Relaxed structures: ZnIn2Se4

One point defect at a time was put into strained ZnIn2Se4: Zn vacancy; In vacancy (site 2 of 2); O interstitial. The perfect cell has 35 atoms. Its lattice was held, and the atoms relaxed.

A neutral Zn vacancy in ZnIn2Se4 (I-4), under -1% of biaxial strain in the (001) plane, 35-atom cell, spin-polarized, relaxed in PBE:
{"group": "I-4", "cell": {"a": 12.86, "c": 11.882}, "sites": [["In", "2a", 0, 0, 0], ["In", "2d", 0, 0.5, 0.75], ["In", "8g", 0.0949, 0.2994, 0.4976], ["In", "8g", 0.101, 0.7978, 0.2511], ["Se", "8g", 0.0384, 0.1382, 0.6214], ["Se", "8g", 0.0397, 0.6599, 0.8815], ["Se", "8g", 0.0563, 0.6336, 0.37], ["Se", "8g", 0.0605, 0.1624, 0.1197], ["Se", "8g", 0.2381, 0.7389, 0.6175], ["Zn", "8g", 0.1009, 0.7991, 0.7509]]}

A neutral In vacancy (site 2 of 2) in ZnIn2Se4 (I-4), under -1% of biaxial strain in the (001) plane, 35-atom cell, spin-polarized, relaxed in PBE:
{"group": "I-4", "cell": {"a": 12.86, "c": 11.882}, "sites": [["In", "2c", 0, 0.5, 0.25], ["In", "8g", 0.1005, 0.806, 0.7594], ["In", "8g", 0.102, 0.3099, 0.9953], ["Se", "8g", 0.0335, 0.6642, 0.3789], ["Se", "8g", 0.0384, 0.0985, 0.6324], ["Se", "8g", 0.0398, 0.1461, 0.105], ["Se", "8g", 0.0649, 0.6373, 0.879], ["Se", "8g", 0.2409, 0.2578, 0.3735], ["Zn", "2d", 0, 0.5, 0.75], ["Zn", "8g", 0.0949, 0.8035, 0.2449]]}

A neutral O interstitial in ZnIn2Se4 (I-4), under -1% of biaxial strain in the (001) plane, 35-atom cell, relaxed in PBE:
36
Lattice="2.8757 8.627 5.9411 -8.627 2.8757 5.9411 8.627 -2.8757 5.9411" pbc="T T T"
In 2.862 0.001 3.011
Se 1.415 3.967 4.275
Se 4.442 1.566 4.415
Se -1.401 1.681 4.493
In 0.071 5.592 5.835
Zn 2.905 2.814 5.916
In 5.762 -0.122 6.005
Zn -2.89 2.928 6.045
Se 1.789 6.982 7.295
O 0.57 8.337 7.385
Se 3.891 -1.173 7.508
Se 1.587 1.396 7.5
Se 7.343 1.363 7.525
Se -7.405 4.313 7.46
Se 4.054 4.378 7.508
Se -1.612 4.457 7.524
In -0.04 2.885 8.937
In 5.737 2.892 8.959
In -0.339 8.927 9.149
Se -4.091 10.168 10.212
Se -1.466 1.187 10.358
Se 4.238 1.242 10.368
Se 1.488 4.505 10.361
Se 7.289 4.483 10.381
Se -1.533 6.975 10.405
Se 4.216 6.989 10.351
Zn -5.564 11.404 11.736
In 2.846 2.862 11.899
Zn 0.003 5.73 11.938
Zn 5.764 5.76 11.915
In 2.848 8.61 11.915
In -2.892 8.598 11.955
Se 4.533 4.187 13.41
Se 1.252 7.23 13.486
Se -1.259 9.987 13.48
In 2.914 5.681 14.83
